Tetragonal Rb2TeBr4 from first principles

This crystal was derived from Rb2SeBr4 (I4/mmm) by replacing Se by Te.

How was it computed?
Our DFT code relaxed the cell in HSE06, with our DFT code's soft PAW datasets, plane waves to 420 eV, Gaussian smearing of 0.02 eV. That geometry also served for G0W0@PBEsol (VASP). A copy was also relaxed with r2SCAN (our DFT code).

Computing times, on virtual CPUs of a shared AMD EPYC server
Method | k-points | One run
HSE06 (our DFT code) | 4×4×4 | 54 s on 2 CPUs
HSE06 (VASP) | 2×2×2 | not given
r2SCAN (our DFT code) | 4×4×4 | 30 s on 1 CPU
r2SCAN+SOC (our DFT code) | 4×4×4 | 49 s on 1 CPU
HLE17 (VASP) | 4×4×4 | not given
DD-PBE0 (VASP) | 3×3×3 | not given
G0W0@PBEsol (VASP) | 4×4×4 | not given
evGW0@PBEsol (VASP) | 2×2×2 | not given
One run is the wall time to compute the 7-atom cell from scratch, at fixed geometry with those k-points, plus any analysis of its bands, orbitals and charges, which differs between methods. One run of DD-PBE0 (VASP) leaves out the run for its permittivity. Semilocal runs correct the energies, forces and stresses of HSE06 (VASP) for a coarse k-mesh, and a single run's time leaves them out.

The G0W0@PBEsol gap is rough, as its basis and k-mesh aren't fully converged. Spin-orbit coupling is left out of the properties listed below, though the crystal holds Te. The formation energy's elemental references include the Br2 molecule.

Where are the atoms?
The crystal is tetragonal (I4/mmm). Its primitive cell in extended XYZ format, in Å:
7
Lattice="-7.2494 0.1269 0 1.3295 -7.1276 0 2.9599 3.5003 5.6175" pbc="T T T"
Te 0 0 0
Br 0 0 2.755
Br -2.96 -3.5 2.862
Br -0.774 -5.349 0
Br -5.146 -1.652 0
Rb -3.625 0.063 2.809
Rb 0.665 -3.564 2.809

What is known of its stability?
At 0 K, HSE06 finds no imaginary vibration at the zone centre.

What does the calculation predict?
Method | Band gap (eV) | Formation energy (eV/atom) | Volume per atom (Å³) | Harmonic-mean electron mass (m_e)
HSE06 | 2.81 | −1.286 | 41.33 | n/a
G0W0@PBEsol | 3.89 | n/a | n/a | n/a
r2SCAN | 2.05 | −1.409 | 39.63 | 0.671

In HSE06 the gap is indirect. The self-consistent evGW0@PBEsol in the program VASP gives a band gap of 4.25 eV. HLE17 in the program VASP disagrees on the harmonic-mean electron mass, giving 1.107 m_e. Local-orbital LDA in the program CP2K disagrees on the volume per atom, giving 35.44 Å³.